Crystal record: CsNaLiTaS4 (I-4)

This crystal was built from CsNa2TaS4 (I-42m) by replacing 50% of the Na by Li in an ordered pattern.

HSE06: hybrid DFT (our DFT code), gave the structure
r2SCAN: meta-GGA DFT (our DFT code), relaxed for itself
PBEsol+SOC: plane-wave DFT (VASP), at the HSE06 geometry

Computing times, on virtual CPUs of a shared AMD EPYC server
Method | k-points | One run
HSE06 (our DFT code) | 5×5×5 | 69 s on 2 CPUs
r2SCAN (our DFT code) | 5×5×5 | 39 s on 1 CPU
PBEsol+SOC (VASP) | 5×5×5 | not given
rSCAN (GPAW) | 5×5×5 | not given
Hartree-Fock (our DFT code) | 3×3×3 | 63 s on 1 CPU
HSE06+BSE (VASP) | 5×5×5 | not given
One run is the wall time to compute the 8-atom cell from scratch, at fixed geometry with those k-points, plus any analysis of its bands, orbitals and charges, which differs between methods. Semilocal runs correct the energies, forces and stresses of Hartree-Fock (our DFT code) for a coarse k-mesh, and a single run's time leaves them out. The time of a method with +BSE in its name includes its semilocal bands and screening, but not the run whose gap it borrows.

The formation energy's elemental references include the S8 molecule.

The crystal is tetragonal (I-4). Its primitive cell in POSCAR format:
CsNaLiTaS4
1.0
-3.5223 3.5223 4.5274
3.5223 -3.5223 4.5274
3.5223 3.5223 -4.5274
Li Na S Cs Ta
1 1 4 1 1
Direct
0.75 0.25 0.5
0.25 0.75 0.5
0.5555 0.5175 0.368
0.4825 0.8505 0.038
0.1495 0.1875 0.632
0.8125 0.4445 0.962
0 0 0
0.5 0.5 0

At 0 K, HSE06 finds no imaginary vibration at the zone centre. Its HSE06 energy of mixing from CsNa2TaS4 and CsLi2TaS4 in the I-42m structure is −9 meV/atom.

Property | HSE06 | r2SCAN | PBEsol+SOC
Band gap (eV) | 3.55 | 2.91 | 2.48
Formation energy (eV/atom) | −1.320 | −1.419 | n/a
Volume per atom (Å³) | 28.09 | 27.88 | n/a
Harmonic-mean electron mass (m_e) | n/a | 1.328 | n/a

In HSE06 the gap is nearly direct. Hartree-Fock typically makes a semiconductor's gap 5.9 eV too wide. Hartree-Fock in our DFT code disagrees on the band gap, giving 9.83 eV. Local-orbital LDA in the program SIESTA disagrees on the volume per atom, giving 25.65 Å³. MN12-L in the program VASP has no result, as it failed a test of convergence. Excitons were added by the Bethe-Salpeter equation (HSE06+BSE, in VASP), on r2SCAN bands moved rigidly to the gap of HSE06. In tests, such excitons' binding energies lay 10 to 90% above those of published calculations. The ions are held still. In a polar crystal their screening weakens the real binding, at times severalfold if it is well under 1 eV. HSE06's gap is often 1 to 3 eV too narrow in a wide-gap crystal, and about 1 eV in a thin film, which puts the excitons too low by as much, and an index up to 15% too high. In HSE06+BSE, the lowest direct exciton's binding energy is 1.26 eV and the lowest bright exciton's energy is 2.71 eV. The binding energy counts from the smallest direct gap, and that exciton is dark or weak.